Relaxed structures: TiRh7

In TiRh7, one Ti atom in 4 was replaced by Mg or Zr. All runs used one cell of 32 atoms, in which the atoms and the lattice relaxed.

Mg substituting for Ti in TiRh7 (Fm-3m), 1 in 4, relaxed in r2SCAN:
{"group": "Pm-3m", "cell": {"a": 7.621}, "sites": [["Mg", "1a", 0, 0, 0], ["Rh", "1b", 0.5, 0.5, 0.5], ["Rh", "3d", 0, 0, 0.5], ["Rh", "12i", 0, 0.2528, 0.2528], ["Rh", "12j", 0.2502, 0.2502, 0.5], ["Ti", "3c", 0, 0.5, 0.5]]}

Mg substituting for Ti in TiRh7 (Fm-3m), 1 in 4, relaxed in PBEsol:
{"group": "Pm-3m", "cell": {"a": 7.582}, "sites": [["Mg", "1a", 0, 0, 0], ["Rh", "1b", 0.5, 0.5, 0.5], ["Rh", "3d", 0, 0, 0.5], ["Rh", "12i", 0, 0.2528, 0.2528], ["Rh", "12j", 0.2502, 0.2502, 0.5], ["Ti", "3c", 0, 0.5, 0.5]]}

Mg substituting for Ti in TiRh7 (Fm-3m), 1 in 4, relaxed in r2SCAN+SOC:
{"group": "Pm-3m", "cell": {"a": 7.622}, "sites": [["Mg", "1a", 0, 0, 0], ["Rh", "1b", 0.5, 0.5, 0.5], ["Rh", "3d", 0, 0, 0.5], ["Rh", "12i", 0, 0.2528, 0.2528], ["Rh", "12j", 0.2502, 0.2502, 0.5], ["Ti", "3c", 0, 0.5, 0.5]]}

Mg substituting for Ti in TiRh7 (Fm-3m), 1 in 4, relaxed in HSE06:
{"group": "Pm-3m", "cell": {"a": 7.581}, "sites": [["Mg", "1a", 0, 0, 0], ["Rh", "1b", 0.5, 0.5, 0.5], ["Rh", "3d", 0, 0, 0.5], ["Rh", "12i", 0, 0.2532, 0.2532], ["Rh", "12j", 0.2501, 0.2501, 0.5], ["Ti", "3c", 0, 0.5, 0.5]]}

Zr substituting for Ti in TiRh7 (Fm-3m), 1 in 4, relaxed in r2SCAN:
{"group": "Pm-3m", "cell": {"a": 7.645}, "sites": [["Rh", "1b", 0.5, 0.5, 0.5], ["Rh", "3d", 0, 0, 0.5], ["Rh", "12i", 0, 0.2545, 0.2545], ["Rh", "12j", 0.2507, 0.2507, 0.5], ["Ti", "3c", 0, 0.5, 0.5], ["Zr", "1a", 0, 0, 0]]}

Zr substituting for Ti in TiRh7 (Fm-3m), 1 in 4, relaxed in PBEsol:
{"group": "Pm-3m", "cell": {"a": 7.604}, "sites": [["Rh", "1b", 0.5, 0.5, 0.5], ["Rh", "3d", 0, 0, 0.5], ["Rh", "12i", 0, 0.2543, 0.2543], ["Rh", "12j", 0.2506, 0.2506, 0.5], ["Ti", "3c", 0, 0.5, 0.5], ["Zr", "1a", 0, 0, 0]]}

Zr substituting for Ti in TiRh7 (Fm-3m), 1 in 4, relaxed in r2SCAN+SOC:
{"group": "Pm-3m", "cell": {"a": 7.646}, "sites": [["Rh", "1b", 0.5, 0.5, 0.5], ["Rh", "3d", 0, 0, 0.5], ["Rh", "12i", 0, 0.2545, 0.2545], ["Rh", "12j", 0.2507, 0.2507, 0.5], ["Ti", "3c", 0, 0.5, 0.5], ["Zr", "1a", 0, 0, 0]]}

Zr substituting for Ti in TiRh7 (Fm-3m), 1 in 4, relaxed in HSE06:
{"group": "Pm-3m", "cell": {"a": 7.605}, "sites": [["Rh", "1b", 0.5, 0.5, 0.5], ["Rh", "3d", 0, 0, 0.5], ["Rh", "12i", 0, 0.2546, 0.2546], ["Rh", "12j", 0.2506, 0.2506, 0.5], ["Ti", "3c", 0, 0.5, 0.5], ["Zr", "1a", 0, 0, 0]]}
